Relaxed structures: Sr2RuFeO6

In Sr2RuFeO6, every Ru atom was replaced by Ti or Bi. Each began in the structure of Sr2RuFeO6, and the atoms and the lattice relaxed within its symmetry.

Sr2RuFeO6 (Fm-3m), spin-polarized, relaxed in AM05 (VASP) (doubtful):
{"group": "Fm-3m", "cell": {"a": 7.765}, "sites": [["Fe", "4a", 0, 0, 0], ["O", "24e", 0, 0, 0.2491], ["Ru", "4b", 0, 0, 0.5], ["Sr", "8c", 0.25, 0.25, 0.25]]}

Sr2TiFeO6 (Fm-3m), spin-polarized, relaxed in r2SCAN (our DFT code):
{"group": "Fm-3m", "cell": {"a": 7.743}, "sites": [["Fe", "4a", 0, 0, 0], ["O", "24e", 0, 0, 0.2485], ["Sr", "8c", 0.25, 0.25, 0.25], ["Ti", "4b", 0, 0, 0.5]]}

Sr2TiFeO6 (Fm-3m), spin-polarized, relaxed in PBEsol (our DFT code) (doubtful):
{"group": "Fm-3m", "cell": {"a": 7.615}, "sites": [["Fe", "4a", 0, 0, 0], ["O", "24e", 0, 0, 0.2449], ["Sr", "8c", 0.25, 0.25, 0.25], ["Ti", "4b", 0, 0, 0.5]]}

Sr2TiFeO6 (Fm-3m), spin-polarized, relaxed in AM05 (VASP) (doubtful):
{"group": "Fm-3m", "cell": {"a": 7.639}, "sites": [["Fe", "4a", 0, 0, 0], ["O", "24e", 0, 0, 0.2452], ["Sr", "8c", 0.25, 0.25, 0.25], ["Ti", "4b", 0, 0, 0.5]]}

Sr2BiFeO6 (Fm-3m), spin-polarized, not the ground state, unstable to distortion according to a learned potential, relaxed in r2SCAN (our DFT code):
{"group": "Fm-3m", "cell": {"a": 8.109}, "sites": [["Bi", "4b", 0, 0, 0.5], ["Fe", "4a", 0, 0, 0], ["O", "24e", 0, 0, 0.2444], ["Sr", "8c", 0.25, 0.25, 0.25]]}

Sr2BiFeO6 (Fm-3m), spin-polarized, not the ground state, unstable to distortion according to a learned potential, relaxed in AM05 (VASP) (doubtful):
{"group": "Fm-3m", "cell": {"a": 8.126}, "sites": [["Bi", "4b", 0, 0, 0.5], ["Fe", "4a", 0, 0, 0], ["O", "24e", 0, 0, 0.23], ["Sr", "8c", 0.25, 0.25, 0.25]]}

Sr2TiFeO6 (Fm-3m), held on the lattice of Sr2RuFeO6, spin-polarized, relaxed in r2SCAN (our DFT code):
{"group": "Fm-3m", "cell": {"a": 7.86}, "sites": [["Fe", "4a", 0, 0, 0], ["O", "24e", 0, 0, 0.2489], ["Sr", "8c", 0.25, 0.25, 0.25], ["Ti", "4b", 0, 0, 0.5]]}

Sr2TiFeO6 (Fm-3m), held on the lattice of Sr2RuFeO6, spin-polarized, relaxed in PBEsol (our DFT code) (doubtful):
{"group": "Fm-3m", "cell": {"a": 7.737}, "sites": [["Fe", "4a", 0, 0, 0], ["O", "24e", 0, 0, 0.2451], ["Sr", "8c", 0.25, 0.25, 0.25], ["Ti", "4b", 0, 0, 0.5]]}

Sr2TiFeO6 (Fm-3m), held on the lattice of Sr2RuFeO6, spin-polarized, relaxed in AM05 (VASP) (doubtful):
{"group": "Fm-3m", "cell": {"a": 7.765}, "sites": [["Fe", "4a", 0, 0, 0], ["O", "24e", 0, 0, 0.2454], ["Sr", "8c", 0.25, 0.25, 0.25], ["Ti", "4b", 0, 0, 0.5]]}
